Relaxed structures: CsRbH2

One point defect at a time was put into CsRbH2: Cs vacancy; Rb-on-Cs antisite. The perfect cell has 28 atoms. Its lattice was held, and the atoms relaxed.

CsRbH2 (R-3m), relaxed in LDA (SIESTA):
{"group": "R-3m", "cell": {"a": 4.201, "c": 20.814}, "sites": [["Cs", "3b", 0, 0, 0.5], ["H", "6c", 0, 0, 0.255], ["Rb", "3a", 0, 0, 0]]}

A neutral Cs vacancy in CsRbH2 (R-3m), 28-atom cell, relaxed in PBE (ABINIT):
{"group": "R-3", "cell": {"a": 11.663, "c": 21.713}, "sites": [["Cs", "18f", 0.0525, 0.806, 0.6676], ["H", "6c", 0, 0, 0.2453], ["H", "18f", 0.0457, 0.8102, 0.4201], ["H", "18f", 0.0515, 0.7917, 0.9055], ["Rb", "3b", 0, 0, 0.5], ["Rb", "18f", 0.051, 0.8177, 0.1625]]}

A neutral Cs vacancy in CsRbH2 (R-3m), 28-atom cell, relaxed in LDA (SIESTA):
{"group": "R-3", "cell": {"a": 11.115, "c": 20.814}, "sites": [["Cs", "18f", 0.052, 0.8057, 0.6674], ["H", "6c", 0, 0, 0.2457], ["H", "18f", 0.0473, 0.8112, 0.421], ["H", "18f", 0.0531, 0.7937, 0.9059], ["Rb", "3b", 0, 0, 0.5], ["Rb", "18f", 0.0515, 0.8183, 0.162]]}

A neutral Rb-on-Cs antisite in CsRbH2 (R-3m), 28-atom cell, relaxed in PBE (ABINIT):
{"group": "R-3", "cell": {"a": 11.663, "c": 21.713}, "sites": [["Cs", "18f", 0.0487, 0.8094, 0.6663], ["H", "6c", 0, 0, 0.2456], ["H", "18f", 0.0466, 0.8156, 0.9144], ["H", "18f", 0.049, 0.8095, 0.4219], ["Rb", "3a", 0, 0, 0], ["Rb", "3b", 0, 0, 0.5], ["Rb", "18f", 0.0472, 0.8106, 0.1659]]}

A neutral Rb-on-Cs antisite in CsRbH2 (R-3m), 28-atom cell, relaxed in LDA (SIESTA):
{"group": "R-3", "cell": {"a": 11.115, "c": 20.814}, "sites": [["Cs", "18f", 0.0485, 0.81, 0.6661], ["H", "6c", 0, 0, 0.2452], ["H", "18f", 0.046, 0.8154, 0.9141], ["H", "18f", 0.0491, 0.8093, 0.4224], ["Rb", "3a", 0, 0, 0], ["Rb", "3b", 0, 0, 0.5], ["Rb", "18f", 0.0461, 0.8094, 0.1663]]}
